Relaxed structures: SnGe3

Films of SnGe3 were cut with (010) or (110) faces. Hydrogen caps every broken bond. Indices refer to the conventional cell of the ordered crystal (Pmm2). On the hexagonal axes of the simpler crystal in which Ge and Sn aren't told apart, (010) is of the type {0001} and (110) is of the type {11-22}. The in-plane lattice was held at the bulk's, and all atoms relaxed.

SnGe3 (Pmm2), relaxed in r2SCAN+D3(BJ)-ATM:
{"group": "Pmm2", "cell": {"a": 4.137, "b": 6.829, "c": 7.209}, "sites": [["Ge", "2g", 0, 0.1793, 0.147], ["Ge", "2g", 0, 0.316, 0.8329], ["Ge", "2h", 0.5, 0.1828, 0.6848], ["Sn", "2h", 0.5, 0.2963, 0.3353]]}

The (010) surface of SnGe3 (Pmm2), 13.7 Å film, hydrogen-capped, relaxed in r2SCAN:
20
Lattice="7.236 0 0 0 4.1536 0 0 0 27.3756" pbc="T T F"
H 4.724 2.077 6.445
H 1.3 0 6.722
Sn 4.804 2.077 8.169
Ge 1.229 0 8.261
Ge 6.146 0 8.992
Ge 2.315 2.077 9.081
Ge 6.146 0 11.448
Ge 2.296 2.077 11.564
Sn 4.825 2.077 12.301
Ge 1.179 0 12.422
Ge 1.179 0 14.954
Sn 4.825 2.077 15.074
Ge 2.296 2.077 15.812
Ge 6.146 0 15.928
Ge 2.315 2.077 18.295
Ge 6.146 0 18.384
Ge 1.229 0 19.114
Sn 4.804 2.077 19.207
H 1.3 0 20.653
H 4.724 2.077 20.93

The (010) surface of SnGe3 (Pmm2), 13.7 Å film, hydrogen-capped, relaxed in PBEsol:
20
Lattice="7.2294 0 0 0 4.1477 0 0 0 27.3756" pbc="T T F"
H 4.712 2.074 6.461
H 1.306 0 6.721
Sn 4.795 2.074 8.192
Ge 1.232 0 8.273
Ge 6.141 0 9.001
Ge 2.311 2.074 9.094
Ge 6.143 0 11.454
Ge 2.292 2.074 11.574
Sn 4.819 2.074 12.304
Ge 1.18 0 12.427
Ge 1.18 0 14.948
Sn 4.819 2.074 15.072
Ge 2.292 2.074 15.802
Ge 6.143 0 15.921
Ge 2.311 2.074 18.281
Ge 6.141 0 18.374
Ge 1.232 0 19.103
Sn 4.795 2.074 19.184
H 1.306 0 20.655
H 4.712 2.074 20.915

The (110) surface of SnGe3 (Pmm2), 10.6 Å film, hydrogen-capped, relaxed in r2SCAN+D3(BJ)-ATM:
36
Lattice="7.2088 0 0 0 7.9848 0 0 0 24.1933" pbc="T T F"
H 5.352 5.62 6.071
H 5.655 1.563 6.165
H 2.058 2.046 6.787
H 1.464 5.953 6.76
H 6.658 7.441 6.961
H 4.349 3.262 7.088
Ge 6.286 0.883 7.378
Sn 4.653 4.912 7.467
Ge 1.213 1.819 8.055
Ge 2.261 5.793 8.069
Ge 1.166 3.965 9.3
Ge 2.297 7.954 9.275
Sn 4.807 0.696 9.53
Ge 6.112 4.817 9.648
Ge 6.124 6.913 10.929
Sn 4.794 3.041 11.044
Ge 2.265 3.684 11.477
Ge 1.195 7.674 11.456
Ge 1.195 1.845 12.737
Ge 2.265 5.835 12.717
Sn 4.794 6.478 13.149
Ge 6.124 2.606 13.265
Ge 6.112 4.702 14.546
Sn 4.807 0.838 14.664
Ge 2.297 1.565 14.918
Ge 1.166 5.554 14.893
Ge 2.261 3.726 16.124
Ge 1.213 7.7 16.138
Sn 4.653 4.607 16.727
Ge 6.286 0.651 16.815
H 4.349 6.257 17.105
H 6.658 2.078 17.233
H 1.464 3.566 17.433
H 2.058 7.473 17.407
H 5.655 7.956 18.029
H 5.352 3.899 18.122
